Relaxed structures: Ca2Pt2In

In Ca2Pt2In, a fraction x of the Pt atoms was replaced by Pd. Every composition used one cell of 10 atoms with 4 of these sites, and the atoms and the lattice relaxed.

Ca2Pt2In (C2/c), relaxed in BEEF-vdW (VASP):
{"group": "C2/c", "cell": {"a": 10.321, "b": 5.741, "c": 8.272, "beta": 105.07}, "sites": [["Ca", "8f", 0.1489, 0.1504, 0.1496], ["In", "4e", 0, 0.3412, 0.75], ["Pt", "8f", 0.1366, 0.3606, 0.5029]]}

Ca4PdPt3In2 (P1), relaxed in PBEsol (our DFT code):
10
Lattice="-2.8192 -1.2744 4.8389 2.822 -1.2775 4.8397 -0.0044 8.1136 -0.0036" pbc="T T T"
Ca -0.831 0.846 1.437
Ca 0.826 4.867 1.449
Ca 1.976 1.951 3.411
Pt -0.792 3.111 3.527
Pt 0.788 7.152 3.521
In -0.865 0.75 4.826
In 0.868 4.81 4.84
Pd -0.774 -1.591 6.136
Pt 0.776 2.461 6.16
Ca 0.839 4.726 8.229

Ca4PdPt3In2 (P1), relaxed in HSE06 (our DFT code):
10
Lattice="-2.865 -1.2781 4.9147 2.8613 -1.2785 4.9125 -0.0007 8.1606 0.0048" pbc="T T T"
Ca -0.835 0.857 1.462
Ca 0.831 4.896 1.482
Ca 2.014 1.964 3.461
Pt -0.806 3.135 3.586
Pt 0.799 7.187 3.601
In -0.844 0.766 4.896
In 0.851 4.837 4.919
Pd -0.795 -1.591 6.23
Pt 0.786 2.486 6.252
Ca 0.842 4.76 8.358

Ca2PdPtIn (C2), relaxed in PBEsol (our DFT code):
{"group": "C2", "cell": {"a": 10.025, "b": 5.65, "c": 8.106, "beta": 104.8}, "sites": [["Ca", "4c", 0.1473, 0.8518, 0.4005], ["Ca", "4c", 0.1508, 0.147, 0.8981], ["In", "2a", 0, 0.6549, 0], ["In", "2b", 0, 0.3474, 0.5], ["Pd", "4c", 0.1333, 0.3613, 0.2518], ["Pt", "4c", 0.1364, 0.6387, 0.7542]]}

Ca2PdPtIn (C2), relaxed in BEEF-vdW (VASP):
{"group": "C2", "cell": {"a": 10.373, "b": 5.766, "c": 8.267, "beta": 105.12}, "sites": [["Ca", "4c", 0.1473, 0.8501, 0.4014], ["Ca", "4c", 0.1512, 0.1487, 0.8986], ["In", "2a", 0, 0.6613, 0], ["In", "2b", 0, 0.3423, 0.5], ["Pd", "4c", 0.134, 0.3607, 0.2513], ["Pt", "4c", 0.1363, 0.6387, 0.7539]]}

Ca2PdPtIn (C2), relaxed in HSE06 (our DFT code):
{"group": "C2", "cell": {"a": 10.193, "b": 5.739, "c": 8.152, "beta": 104.6}, "sites": [["Ca", "4c", 0.1474, 0.8537, 0.4014], ["Ca", "4c", 0.1514, 0.1457, 0.8983], ["In", "2a", 0, 0.6508, 0], ["In", "2b", 0, 0.3539, 0.5], ["Pd", "4c", 0.1336, 0.3603, 0.2515], ["Pt", "4c", 0.1345, 0.638, 0.755]]}

Ca4Pd3PtIn2 (P1), relaxed in PBEsol (our DFT code):
10
Lattice="-2.8245 -1.2746 4.845 2.837 -1.2804 4.8508 -0.0083 8.1124 -0.0064" pbc="T T T"
Ca 0.832 4.862 1.445
Pd -0.773 3.104 3.546
Pd 0.772 7.143 3.539
In -0.862 0.748 4.84
In 0.874 4.81 4.859
Pd -0.785 -1.597 6.138
Pt 0.792 2.454 6.161
Ca 1.992 -0.422 6.282
Ca 0.833 4.718 8.233
Ca -0.818 0.685 8.254

Ca4Pd3PtIn2 (P1), relaxed in HSE06 (our DFT code):
10
Lattice="-2.8715 -1.2838 4.937 2.8832 -1.2894 4.9424 -0.0082 8.1666 -0.0075" pbc="T T T"
Ca -0.852 0.875 1.461
Ca 0.837 4.893 1.478
Pd -0.789 3.126 3.611
Pd 0.785 7.178 3.618
In -0.845 0.758 4.933
In 0.864 4.835 4.958
Pd -0.8 -1.605 6.245
Pt 0.799 2.476 6.262
Ca -0.821 0.688 8.408
Ca 0.839 4.742 8.385

Ca2Pd2In (C2/c), relaxed in r2SCAN (our DFT code):
{"group": "C2/c", "cell": {"a": 10.146, "b": 5.729, "c": 8.16, "beta": 104.73}, "sites": [["Ca", "8f", 0.1489, 0.147, 0.1493], ["In", "4e", 0, 0.3483, 0.75], ["Pd", "8f", 0.1338, 0.362, 0.5028]]}

Ca2Pd2In (C2/c), relaxed in PBEsol (our DFT code):
{"group": "C2/c", "cell": {"a": 10.032, "b": 5.674, "c": 8.117, "beta": 104.81}, "sites": [["Ca", "8f", 0.149, 0.1469, 0.1492], ["In", "4e", 0, 0.3462, 0.75], ["Pd", "8f", 0.1338, 0.3623, 0.5028]]}

Ca2Pd2In (C2/c), relaxed in BEEF-vdW (VASP):
{"group": "C2/c", "cell": {"a": 10.389, "b": 5.802, "c": 8.293, "beta": 105.14}, "sites": [["Ca", "8f", 0.1493, 0.1486, 0.1498], ["In", "4e", 0, 0.3396, 0.75], ["Pd", "8f", 0.1338, 0.3623, 0.5022]]}

Ca2Pd2In (C2/c), relaxed in HSE06 (our DFT code):
{"group": "C2/c", "cell": {"a": 10.231, "b": 5.772, "c": 8.177, "beta": 104.71}, "sites": [["Ca", "8f", 0.1493, 0.1456, 0.1499], ["In", "4e", 0, 0.3506, 0.75], ["Pd", "8f", 0.1327, 0.3624, 0.5031]]}
